Relaxed structures: Cu2MnSiS4

Films of Cu2MnSiS4 with (100) faces were cut to different thicknesses. Each has the bulk's composition, and bare surfaces. Indices refer to the conventional cell of the ordered crystal (I-42m). The in-plane lattice was held at the bulk's, and all atoms relaxed.

The (100) surface of Cu2MnSiS4 (I-42m), 5.3 Å film, spin-polarized, relaxed in PBEsol:
16
Lattice="5.2834 0 0 0 10.1832 0 0 0 18.0928" pbc="T T F"
S 1.64 1.44 6.511
S 3.643 8.743 6.511
Mn 0 0 7.167
Si 2.642 0 7.732
Cu 0.389 2.234 8.27
Cu 4.895 7.949 8.27
S 1.334 4.063 8.987
S 3.949 6.12 8.987
S 3.976 1.029 9.106
S 1.307 9.155 9.106
Cu 3.03 2.857 9.823
Cu 2.253 7.326 9.823
Si 0 5.092 10.36
Mn 2.642 5.092 10.925
S 4.282 3.652 11.582
S 1.002 6.532 11.582

The (100) surface of Cu2MnSiS4 (I-42m), 5.3 Å film, spin-polarized, relaxed in r2SCAN:
16
Lattice="5.3492 0 0 0 10.2619 0 0 0 18.0928" pbc="T T F"
S 1.701 1.449 6.518
S 3.648 8.813 6.518
Mn 0 0 7.041
Si 2.675 0 7.753
Cu 0.382 2.249 8.256
Cu 4.967 8.013 8.256
S 1.34 4.086 9.012
S 4.009 6.175 9.012
S 4.015 1.044 9.081
S 1.334 9.217 9.081
Cu 3.056 2.882 9.837
Cu 2.293 7.38 9.837
Si 0 5.131 10.34
Mn 2.675 5.131 11.051
S 4.376 3.682 11.575
S 0.973 6.58 11.575

The (100) surface of Cu2MnSiS4 (I-42m), 7.9 Å film, spin-polarized, relaxed in PBEsol:
24
Lattice="5.2834 0 0 0 10.1832 0 0 0 20.7344" pbc="T T F"
S 1.604 1.343 6.361
S 3.68 8.841 6.361
Si 2.642 0 7.55
Cu 0.219 1.817 7.902
Cu 5.065 8.366 7.902
S 3.774 1.221 9.036
S 0.966 3.654 9.01
S 4.317 6.529 9.01
S 1.51 8.963 9.036
Mn 2.642 5.092 9.052
Mn 0 0 10.367
Cu 2.642 2.74 10.367
Si 0 5.092 10.367
Cu 2.642 7.443 10.367
S 1.51 1.221 11.699
S 4.317 3.654 11.724
Mn 2.642 5.092 11.682
S 0.966 6.529 11.724
S 3.774 8.963 11.699
Cu 5.065 1.817 12.832
Cu 0.219 8.366 12.832
Si 2.642 0 13.185
S 3.68 1.343 14.373
S 1.604 8.841 14.373

The (100) surface of Cu2MnSiS4 (I-42m), 7.9 Å film, spin-polarized, relaxed in r2SCAN:
24
Lattice="5.3492 0 0 0 10.2619 0 0 0 20.7344" pbc="T T F"
S 1.643 1.37 6.334
S 3.706 8.892 6.334
Si 2.675 0 7.497
Cu 0.225 1.86 7.862
Cu 5.124 8.402 7.862
Mn 2.675 5.131 8.37
S 3.825 1.245 8.964
S 1.524 9.017 8.964
S 1.041 3.735 9.084
S 4.309 6.527 9.084
Mn 0 0 10.367
Cu 2.675 2.677 10.367
Si 0 5.131 10.367
Cu 2.675 7.585 10.367
S 4.309 3.735 11.65
S 1.041 6.527 11.65
S 1.524 1.245 11.77
S 3.825 9.017 11.77
Mn 2.675 5.131 12.364
Cu 5.124 1.86 12.872
Cu 0.225 8.402 12.872
Si 2.675 0 13.237
S 3.706 1.37 14.401
S 1.643 8.892 14.401

The (100) surface of Cu2MnSiS4 (I-42m), 10.6 Å film, spin-polarized, relaxed in PBEsol:
32
Lattice="5.2834 0 0 0 10.1832 0 0 0 23.3761" pbc="T T F"
S 1.511 1.303 6.316
S 3.773 8.881 6.316
Si 2.642 0 7.44
Cu 0.263 1.864 7.962
Cu 5.02 8.319 7.962
S 3.733 1.235 8.964
S 1.008 3.747 9.003
S 4.276 6.437 9.003
S 1.55 8.948 8.964
Mn 2.642 5.092 9.862
Mn 0 0 10.155
Cu 2.484 2.531 10.284
Si 0 5.092 10.329
Cu 2.799 7.652 10.284
S 3.965 3.842 11.576
S 1.319 6.341 11.576
S 1.323 1.25 11.8
S 3.96 8.933 11.8
Si 2.642 0 13.047
Cu 5.126 2.56 13.092
Cu 0.157 7.623 13.092
Mn 2.642 5.092 13.221
Mn 0 0 13.514
S 3.649 1.345 14.373
S 1.091 3.856 14.412
S 4.192 6.327 14.412
S 1.634 8.838 14.373
Cu 2.905 3.228 15.414
Cu 2.378 6.955 15.414
Si 0 5.092 15.936
S 4.152 3.789 17.06
S 1.131 6.394 17.06

The (100) surface of Cu2MnSiS4 (I-42m), 10.6 Å film, spin-polarized, relaxed in r2SCAN:
32
Lattice="5.3492 0 0 0 10.2619 0 0 0 23.3761" pbc="T T F"
S 1.551 1.301 6.266
S 3.798 8.961 6.266
Si 2.675 0 7.39
Cu 0.19 1.865 7.821
Cu 5.16 8.396 7.821
S 3.758 1.259 8.905
S 1.592 9.003 8.905
S 0.947 3.731 9.051
S 4.402 6.531 9.051
Mn 2.675 5.131 9.594
Mn 0 0 10.103
Cu 2.519 2.542 10.285
Cu 2.83 7.72 10.285
Si 0 5.131 10.359
S 4.001 3.906 11.554
S 1.348 6.356 11.554
S 1.326 1.225 11.822
S 4.023 9.037 11.822
Si 2.675 0 13.017
Cu 5.194 2.589 13.091
Cu 0.155 7.673 13.091
Mn 2.675 5.131 13.274
Mn 0 0 13.782
S 3.622 1.4 14.325
S 1.727 8.862 14.325
S 1.083 3.872 14.471
S 4.266 6.39 14.471
Cu 2.864 3.266 15.555
Cu 2.485 6.996 15.555
Si 0 5.131 15.986
S 4.226 3.83 17.11
S 1.123 6.432 17.11

The (100) surface of Cu2MnSiS4 (I-42m), 13.2 Å film, spin-polarized, relaxed in PBEsol:
40
Lattice="5.2834 0 0 0 10.1832 0 0 0 26.0177" pbc="T T F"
S 1.554 1.327 6.314
S 3.73 8.856 6.314
Si 2.642 0 7.459
Cu 0.285 1.862 7.945
Cu 4.998 8.322 7.945
S 3.775 1.221 8.965
S 1.038 3.737 8.993
S 4.245 6.447 8.993
S 1.508 8.962 8.965
Mn 2.642 5.092 9.875
Mn 0 0 10.257
Cu 2.545 2.538 10.299
Si 0 5.092 10.281
Cu 2.739 7.645 10.299
S 4.039 3.812 11.585
S 1.245 6.371 11.585
S 1.401 1.255 11.773
S 3.882 8.928 11.773
Si 2.642 0 13.009
Cu 0 2.49 13.009
Mn 2.642 5.092 13.009
Cu 0 7.693 13.009
S 3.882 1.255 14.245
S 1.401 8.928 14.245
S 1.245 3.812 14.433
S 4.039 6.371 14.433
Cu 2.739 2.538 15.718
Si 0 5.092 15.737
Cu 2.545 7.645 15.718
Mn 0 0 15.76
Mn 2.642 5.092 16.143
S 4.245 3.737 17.024
S 1.038 6.447 17.024
S 1.508 1.221 17.053
S 3.775 8.962 17.053
Cu 4.998 1.862 18.073
Cu 0.285 8.322 18.073
Si 2.642 0 18.558
S 3.73 1.327 19.704
S 1.554 8.856 19.704
